Computed properties of Y2ZnGa (Amm2)

This crystal was modelled from Y2ZnAl (Amm2) by replacing Al by Ga.

We optimised the atoms and lattice with plane-wave r2SCAN in our DFT code, keeping the symmetry. For comparison we relaxed it with the hybrid HSE06 (our DFT code).

Computing times, on virtual CPUs of a shared Intel Xeon server
Method | k-points | One run
r2SCAN (our DFT code) | 9×11×11 | 2.1 min on 1 CPU
r2SCAN+SOC (our DFT code) | 9×11×11 | 2.9 min on 2 CPUs
r2SCAN-L (VASP) | 9×11×11 | not given
HSE12 (our DFT code) | 7×9×9 | 2.3 min on 6 CPUs
HSE06 (our DFT code) | 7×9×9 | 2.6 min on 6 CPUs
One run is the wall time to compute the 4-atom cell from scratch, at fixed geometry with those k-points, plus any analysis of its bands, orbitals and charges, which differs between methods.

The plasma energy is the unscreened one, from the bands' slopes on the Fermi surface, which was sampled on a fine grid of its own, and not on the k-mesh. It is not the plasmon's energy, which is shifted by transitions between bands. Among metals that have been measured, Drude fits to optical data mostly come within 10% of such values for simple and noble metals. They are up to about 40% lower for transition metals and their compounds, and lower still for strongly correlated ones. The mean over directions is a root mean square. The product ρλ of resistivity and mean free path follows from the Fermi surface alone, which was sampled on a fine grid of its own, and not on the k-mesh. It assumes one mean free path λ for all electrons, and gives neither ρ nor λ by itself. The smaller it is, the less resistivity a thin film's or wire's surfaces add. As a guide to real films it is rough: among metals that have been measured, fits to resistivity against thickness match it for some, and are larger for most, at times tenfold. The mean over directions is a harmonic one. HSE06 tends to make a metal's bands too wide and its moments too large, so a GGA is often nearer to measurement.

Property | Method and value
Formation energy (eV/atom) | r2SCAN gives −0.558, HSE06 gives −0.547
Volume per atom (Å³) | r2SCAN gives 23.63, HSE06 gives 23.84
Drude plasma energy (mean over directions), in eV | r2SCAN gives 3.24
Resistivity times mean free path, ρλ (mean over directions), in 10⁻¹⁶ Ω m² | r2SCAN gives 18.6

It has no band gap in r2SCAN, and the states at the Fermi level are mainly Y d. It has none in HSE12 or HSE06 either.

At 0 K, HSE06 finds no imaginary vibration at the zone centre.

{"space_group": "Amm2 (No. 38)", "abc_angstrom": [4.321, 3.906, 11.201], "angles": [90, 90, 90], "sites": [["Ga", "2b", 0.5, 0, 0.5808], ["Zn", "2a", 0, 0, 0.7261], ["Y", "2a", 0, 0, 0.0091], ["Y", "2b", 0.5, 0, 0.2993]]}